Tetragonal Nd2InGa from first principles

This crystal was built from La2InGa (P4/mmm) by replacing La by Nd.

Method
The geometry is from PBEsol (our DFT code, 420 eV cutoff) under symmetry constraints. Values from r2SCAN (VASP) follow a separate relaxation.

Computing times, on virtual CPUs of a shared AMD EPYC server
Method | k-points | One run
PBEsol (our DFT code) | 9×9×5 | 1.9 min on 2 CPUs
r2SCAN (VASP) | 9×9×5 | not given
One run is the wall time to compute the 4-atom cell from scratch, at fixed geometry with those k-points, plus any analysis of its bands, orbitals and charges, which differs between methods.

In a related crystal, the density of states at E_F and mean Fermi velocity still moved on a denser k-mesh. PBEsol: Without U the 4f levels lie too near the Fermi level. r2SCAN: Without U the 4f levels lie too near the Fermi level. The Fermi velocity is from interpolated bands, which at times puts it 10 to 20% too low. The density of states is a broadened average over interpolated bands, and can be 20% or more from the value at the Fermi level itself. The spins were started parallel, and another order may lie lower.

Structure
The crystal is tetragonal (P4/mmm). Its primitive cell in POSCAR format:
Nd2InGa
1.0
3.6851 0 0
0 3.6851 0
0 0 7.5448
Ga In Nd
1 1 2
Direct
0.5 0.5 0.5
0.5 0.5 0
0 0 0.2702
0 0 0.7298

Properties
Formation energy (eV/atom): PBEsol gives −0.544, r2SCAN gives −0.569
Spin moment per atom (μB): PBEsol gives 1.85, r2SCAN gives 1.96
Volume per atom (Å³): PBEsol gives 25.61, r2SCAN gives 27.92
Density of states at E_F (states/eV per atom): PBEsol gives 2.67, r2SCAN gives 3.89
Mean Fermi velocity (10⁵ m/s): PBEsol gives 0.9, r2SCAN gives 0.8

It has no band gap in PBEsol, and the states at the Fermi level are mainly Nd f. The hybrid HSE06 in our DFT code has no result, as its relaxation didn't settle in 14 steps. The machine-learned potential SevenNet-l3i5 has no result, as it relaxes the parent to another structure.